Relaxed structures: Au4N3Cl3

A uniaxial stress strained Au4N3Cl3 along [010]. Positive strain is tensile. Indices refer to the conventional cell of the ordered crystal (C2). The atoms and the rest of the lattice relaxed, so that the only stress is the imposed one.

Au4N3Cl3 (C2), relaxed in PBEsol:
{"group": "C2", "cell": {"a": 11.884, "b": 5.601, "c": 6.858, "beta": 125.03}, "sites": [["Au", "4c", 0.0209, 0.6749, 0.763], ["Au", "4c", 0.1914, 0.0223, 0.5817], ["Cl", "2a", 0, 0.3958, 0], ["Cl", "4c", 0.25, 0.8114, 0.1163], ["N", "2b", 0, 0.8868, 0.5], ["N", "4c", 0.1805, 0.668, 0.4887]]}

Au4N3Cl3 (C2), +1% uniaxial strain along [010], relaxed in PBEsol:
{"group": "C2", "cell": {"a": 11.86, "b": 5.662, "c": 6.836, "beta": 125.12}, "sites": [["Au", "4c", 0.021, 0.6759, 0.7631], ["Au", "4c", 0.1911, 0.0221, 0.5806], ["Cl", "2a", 0, 0.3985, 0], ["Cl", "4c", 0.2484, 0.3076, 0.8837], ["N", "2b", 0, 0.8864, 0.5], ["N", "4c", 0.1812, 0.6699, 0.4899]]}

Au4N3Cl3 (C2), +2% uniaxial strain along [010], relaxed in PBEsol:
{"group": "C2", "cell": {"a": 11.827, "b": 5.718, "c": 6.815, "beta": 125.15}, "sites": [["Au", "4c", 0.0211, 0.3233, 0.279], ["Au", "4c", 0.1909, 0.9782, 0.8021], ["Cl", "2a", 0, 0.5989, 0], ["Cl", "4c", 0.2467, 0.696, 0.61], ["N", "2b", 0, 0.1141, 0.5], ["N", "4c", 0.1818, 0.3282, 0.8729]]}

Au4N3Cl3 (C2), +3% uniaxial strain along [010], relaxed in PBEsol:
{"group": "C2", "cell": {"a": 11.781, "b": 5.774, "c": 6.795, "beta": 125.08}, "sites": [["Au", "4c", 0.0212, 0.3225, 0.279], ["Au", "4c", 0.1906, 0.9784, 0.8026], ["Cl", "2a", 0, 0.5963, 0], ["Cl", "4c", 0.2451, 0.6994, 0.607], ["N", "2b", 0, 0.1145, 0.5], ["N", "4c", 0.1825, 0.3264, 0.8733]]}

Au4N3Cl3 (C2), +3% uniaxial strain along [010], other dimensions held, relaxed in PBEsol:
{"group": "C2", "cell": {"a": 11.882, "b": 5.774, "c": 6.854, "beta": 125.03}, "sites": [["Au", "4c", 0.0202, 0.679, 0.7617], ["Au", "4c", 0.1918, 0.0204, 0.5807], ["Cl", "2a", 0, 0.4085, 0], ["Cl", "4c", 0.2472, 0.2979, 0.8854], ["N", "2b", 0, 0.8853, 0.5], ["N", "4c", 0.1818, 0.6737, 0.4898]]}
